Relaxed structures: NaO3Cl

In NaO3Cl, one Cl atom in 6 was replaced by Se or Br. All runs used one cell of 30 atoms, in which the atoms and the lattice relaxed.

NaO3Cl (P-1), relaxed in PBEsol (VASP):
{"group": "P-1", "cell": {"a": 4.172, "b": 5.369, "c": 6.464, "alpha": 90.0, "beta": 105.81, "gamma": 90.01}, "sites": [["Cl", "2i", 0.1257, 0.2501, 0.17], ["Na", "2i", 0.3278, 0.2501, 0.686], ["O", "2i", 0.1666, 0.0265, 0.3158], ["O", "2i", 0.1669, 0.4735, 0.316], ["O", "2i", 0.4153, 0.2501, 0.077]]}

Se substituting for Cl in NaO3Cl (P-1), 1 in 6, spin-polarized, relaxed in PBEsol (VASP):
30
Lattice="4.1008 5.459 0.0816 1.9042 -5.4404 -6.2648 -2.1946 5.4777 -6.3945" pbc="T T T"
Se -0.156 1.408 -11.49
Na 1.892 4.109 -10.586
O -0.228 0.081 -10.455
O -0.21 2.782 -10.52
O 1.916 2.912 -8.357
O 1.792 -2.518 -8.348
Na -0.29 1.417 -8.276
Na 3.851 1.364 -8.291
O 1.834 -0.116 -8.239
O 1.67 5.295 -8.216
O 1.73 8.34 -8.165
Cl 1.747 -1.353 -7.385
Cl 1.718 4.046 -7.381
O 0.394 -1.357 -6.772
O 0.367 3.844 -6.787
O 4.491 -1.131 -6.644
O -0.607 6.811 -6.063
O 3.508 1.511 -5.842
O 3.434 6.66 -5.777
Cl 2.043 6.767 -5.252
Cl 2.147 1.464 -5.222
Na -0.095 4.085 -4.352
O 1.987 8.011 -4.41
O 2.095 0.243 -4.349
O 2.049 2.637 -4.288
Na 4.115 4.21 -4.269
O 1.871 5.618 -4.291
Na 1.922 1.379 -2.001
O 4.044 5.251 -2.035
Cl 3.93 4.151 -0.999

Br substituting for Cl in NaO3Cl (P-1), 1 in 6, relaxed in PBEsol (VASP):
30
Lattice="4.1721 5.4204 0.1003 1.929 -5.4193 -6.1929 -2.2526 5.4285 -6.3052" pbc="T T T"
Br -0.209 1.361 -11.505
Na 1.867 4.006 -10.462
O 3.87 5.479 -10.344
O 1.842 -0.157 -8.193
Na -0.304 1.361 -8.223
Na 3.87 1.362 -8.158
O 1.874 2.868 -8.206
O 1.847 -2.562 -8.131
O 1.77 5.265 -8.122
Cl 1.739 -1.334 -7.259
Cl 1.717 4.033 -7.259
O 0.357 -1.327 -6.709
O 0.337 3.94 -6.709
O 4.525 -1.268 -6.589
O -0.56 6.763 -5.844
O 3.51 1.425 -5.714
O 3.527 6.702 -5.68
Cl 2.133 1.404 -5.135
Cl 2.139 6.746 -5.145
Na -0.073 4.09 -4.289
O 2.051 7.958 -4.255
O 1.964 -2.738 -4.173
O 2.057 0.198 -4.239
O 2.031 2.595 -4.222
Na 4.134 4.146 -4.176
O 2 5.56 -4.222
Na 2.007 1.356 -1.937
O 4.122 5.264 -1.874
O 4.032 2.862 -1.837
Cl 3.975 4.076 -0.952
